Cd3Zn5S5Se3 (P3m1)

This crystal was derived from Mg3Zn5S5Se3 (P3m1; itself made from ZnS by substitution) by replacing Mg by Cd.

We optimised the atoms and lattice with plane-wave r2SCAN in our DFT code, keeping the symmetry. We then ran the hybrid HSE06 (our DFT code) on the result. For comparison we relaxed it with PBEsol (our DFT code).

Computing times, on virtual CPUs of a shared AMD EPYC server
Method | k-points | One run
r2SCAN (our DFT code) | 7×7×1 | 58 s on 1 CPU
PBEsol (our DFT code) | 7×7×1 | 45 s on 1 CPU
LAK (VASP) | 7×7×1 | not given
r2SCAN0 (VASP) | 4×4×1 | not given
HSE06 (our DFT code) | 4×4×1 | 2.3 min on 2 CPUs
One run is the wall time to compute the 16-atom cell from scratch, at fixed geometry with those k-points, plus any analysis of its bands, orbitals and charges, which differs between methods.

The formation energy's elemental references include the S8 molecule.

Method | Band gap (eV) | Formation energy (eV/atom) | Volume per atom (Å³) | Bulk modulus (GPa)
r2SCAN | 1.55 | −0.855 | 22.88 | n/a
HSE06 | 2.12 | n/a | n/a | n/a
PBEsol | 1.02 | −0.681 | 22.40 | 66

In r2SCAN the gap is direct; the valence edge is mainly Se p; the conduction edge is mainly Zn s and S s. r2SCAN0 typically makes a semiconductor's gap 0.7 eV too wide. The hybrid r2SCAN0 in the program VASP disagrees on the band gap, giving 3.13 eV.

At 0 K, r2SCAN finds a vibration that is very soft or unstable.

The crystal is trigonal, P3m1 (No. 156), with a = 4.004 Å, c = 26.377 Å. Its sites are Cd 1b (1/3, 2/3, 0.7470), 1c (2/3, 1/3, 0.8800), 1a (0, 0, 0.4999); S 1a (0, 0, 0.5961), 1c (2/3, 1/3, 0.9763), 1b (1/3, 2/3, 0.8429), 1b (1/3, 2/3, 0.4630), 1c (2/3, 1/3, 0.7103); Zn 1b (1/3, 2/3, 0.1265), 1a (0, 0, 0.0023), 1c (2/3, 1/3, 0.2507), 1b (1/3, 2/3, 0.3750), 1c (2/3, 1/3, 0.6222); Se 1b (1/3, 2/3, 0.2192), 1c (2/3, 1/3, 0.3437), 1a (0, 0, 0.0953).